Relaxed structures: CaMgAl

One point defect at a time was put into CaMgAl: Al vacancy; Mg-on-Al antisite. The perfect cell has 36 atoms. Its lattice was held, and the atoms relaxed.

CaMgAl (C2/m), relaxed in r2SCAN (VASP):
{"group": "C2/m", "cell": {"a": 10.205, "b": 5.905, "c": 5.95, "beta": 125.67}, "sites": [["Al", "2a", 0, 0, 0], ["Al", "2c", 0, 0, 0.5], ["Ca", "4i", 0.13, 0.5, 0.3801], ["Mg", "4e", 0.25, 0.25, 0]]}

CaMgAl (C2/m), relaxed in PBEsol (VASP):
{"group": "C2/m", "cell": {"a": 10.146, "b": 5.878, "c": 5.907, "beta": 125.61}, "sites": [["Al", "2a", 0, 0, 0], ["Al", "2c", 0, 0, 0.5], ["Ca", "4i", 0.1306, 0.5, 0.8804], ["Mg", "4f", 0.25, 0.25, 0.5]]}

CaMgAl (C2/m), relaxed in vdW-DF-C09 (SIESTA):
{"group": "C2/m", "cell": {"a": 10.184, "b": 5.889, "c": 5.92, "beta": 125.54}, "sites": [["Al", "2a", 0, 0, 0], ["Al", "2c", 0, 0, 0.5], ["Ca", "4i", 0.1301, 0.5, 0.88], ["Mg", "4f", 0.25, 0.25, 0.5]]}

A neutral Al vacancy in CaMgAl (C2/m), 36-atom cell, relaxed in r2SCAN (VASP):
{"group": "C2/m", "cell": {"a": 10.205, "b": 17.716, "c": 10.205, "beta": 108.67}, "sites": [["Al", "2d", 0, 0.5, 0.5], ["Al", "4g", 0, 0.3342, 0], ["Al", "4h", 0, 0.1673, 0.5], ["Al", "4i", 0.2387, 0.5, 0.7422], ["Al", "8j", 0.2461, 0.1656, 0.7503], ["Ca", "4i", 0.0579, 0, 0.6875], ["Ca", "4i", 0.0658, 0.5, 0.1886], ["Ca", "8j", 0.0595, 0.3345, 0.6901], ["Ca", "8j", 0.0621, 0.1707, 0.1933], ["Mg", "4e", 0.25, 0.25, 0], ["Mg", "4f", 0.25, 0.25, 0.5], ["Mg", "8j", 0.2491, 0.0835, 0.5008], ["Mg", "8j", 0.2497, 0.417, 0.9962]]}

A neutral Al vacancy in CaMgAl (C2/m), 36-atom cell, relaxed in PBEsol (VASP):
{"group": "C2/m", "cell": {"a": 10.146, "b": 17.635, "c": 10.146, "beta": 108.79}, "sites": [["Al", "2d", 0, 0.5, 0.5], ["Al", "4g", 0, 0.3346, 0], ["Al", "4h", 0, 0.1673, 0.5], ["Al", "4i", 0.2402, 0.5, 0.743], ["Al", "8j", 0.2465, 0.1656, 0.7505], ["Ca", "4i", 0.0575, 0, 0.6877], ["Ca", "4i", 0.0649, 0.5, 0.1885], ["Ca", "8j", 0.0594, 0.3347, 0.6905], ["Ca", "8j", 0.0617, 0.1708, 0.1937], ["Mg", "4e", 0.25, 0.25, 0], ["Mg", "4f", 0.25, 0.25, 0.5], ["Mg", "8j", 0.2477, 0.0829, 0.0034], ["Mg", "8j", 0.2492, 0.0835, 0.5009]]}

A neutral Al vacancy in CaMgAl (C2/m), 36-atom cell, relaxed in vdW-DF-C09 (SIESTA):
{"group": "C2/m", "cell": {"a": 10.184, "b": 17.668, "c": 10.184, "beta": 108.91}, "sites": [["Al", "2d", 0, 0.5, 0.5], ["Al", "4g", 0, 0.3354, 0], ["Al", "4h", 0, 0.1673, 0.5], ["Al", "4i", 0.2436, 0.5, 0.7449], ["Al", "8j", 0.2473, 0.1657, 0.7506], ["Ca", "4i", 0.0581, 0, 0.6871], ["Ca", "4i", 0.0645, 0.5, 0.1879], ["Ca", "8j", 0.0602, 0.3348, 0.6903], ["Ca", "8j", 0.0618, 0.171, 0.1936], ["Mg", "4e", 0.25, 0.25, 0], ["Mg", "4f", 0.25, 0.25, 0.5], ["Mg", "8j", 0.2445, 0.0828, 0.0025], ["Mg", "8j", 0.2496, 0.0835, 0.5008]]}

A neutral Mg-on-Al antisite in CaMgAl (C2/m), 36-atom cell, relaxed in r2SCAN (VASP):
{"group": "C2/m", "cell": {"a": 10.205, "b": 17.716, "c": 10.205, "beta": 108.67}, "sites": [["Al", "2d", 0, 0.5, 0.5], ["Al", "4g", 0, 0.3335, 0], ["Al", "4h", 0, 0.1668, 0.5], ["Al", "4i", 0.2451, 0.5, 0.7469], ["Al", "8j", 0.2489, 0.1671, 0.7493], ["Ca", "4i", 0.0604, 0, 0.6863], ["Ca", "4i", 0.0622, 0.5, 0.1904], ["Ca", "8j", 0.0599, 0.3339, 0.6897], ["Ca", "8j", 0.0607, 0.1692, 0.1925], ["Mg", "2a", 0, 0, 0], ["Mg", "4e", 0.25, 0.25, 0], ["Mg", "4f", 0.25, 0.25, 0.5], ["Mg", "8j", 0.2454, 0.4159, 0.9997], ["Mg", "8j", 0.25, 0.4165, 0.4994]]}

A neutral Mg-on-Al antisite in CaMgAl (C2/m), 36-atom cell, relaxed in PBEsol (VASP):
{"group": "C2/m", "cell": {"a": 10.146, "b": 17.635, "c": 10.146, "beta": 108.79}, "sites": [["Al", "2d", 0, 0.5, 0.5], ["Al", "4g", 0, 0.3332, 0], ["Al", "4h", 0, 0.1668, 0.5], ["Al", "4i", 0.2444, 0.5, 0.7468], ["Al", "8j", 0.249, 0.1671, 0.7494], ["Ca", "4i", 0.0603, 0, 0.6866], ["Ca", "4i", 0.0621, 0.5, 0.1908], ["Ca", "8j", 0.0596, 0.3339, 0.69], ["Ca", "8j", 0.0604, 0.1693, 0.1928], ["Mg", "2a", 0, 0, 0], ["Mg", "4e", 0.25, 0.25, 0], ["Mg", "4f", 0.25, 0.25, 0.5], ["Mg", "8j", 0.2454, 0.416, 0.9995], ["Mg", "8j", 0.2499, 0.0835, 0.5005]]}

A neutral Mg-on-Al antisite in CaMgAl (C2/m), 36-atom cell, relaxed in vdW-DF-C09 (SIESTA):
{"group": "C2/m", "cell": {"a": 10.184, "b": 17.668, "c": 10.184, "beta": 108.91}, "sites": [["Al", "2d", 0, 0.5, 0.5], ["Al", "4g", 0, 0.3332, 0], ["Al", "4h", 0, 0.1668, 0.5], ["Al", "4i", 0.2446, 0.5, 0.7469], ["Al", "8j", 0.2495, 0.1672, 0.7494], ["Ca", "4i", 0.0605, 0, 0.6863], ["Ca", "4i", 0.0621, 0.5, 0.1904], ["Ca", "8j", 0.0598, 0.3337, 0.6896], ["Ca", "8j", 0.0607, 0.1691, 0.1925], ["Mg", "2a", 0, 0, 0], ["Mg", "4e", 0.25, 0.25, 0], ["Mg", "4f", 0.25, 0.25, 0.5], ["Mg", "8j", 0.246, 0.4161, 0.9996], ["Mg", "8j", 0.2499, 0.0835, 0.5005]]}
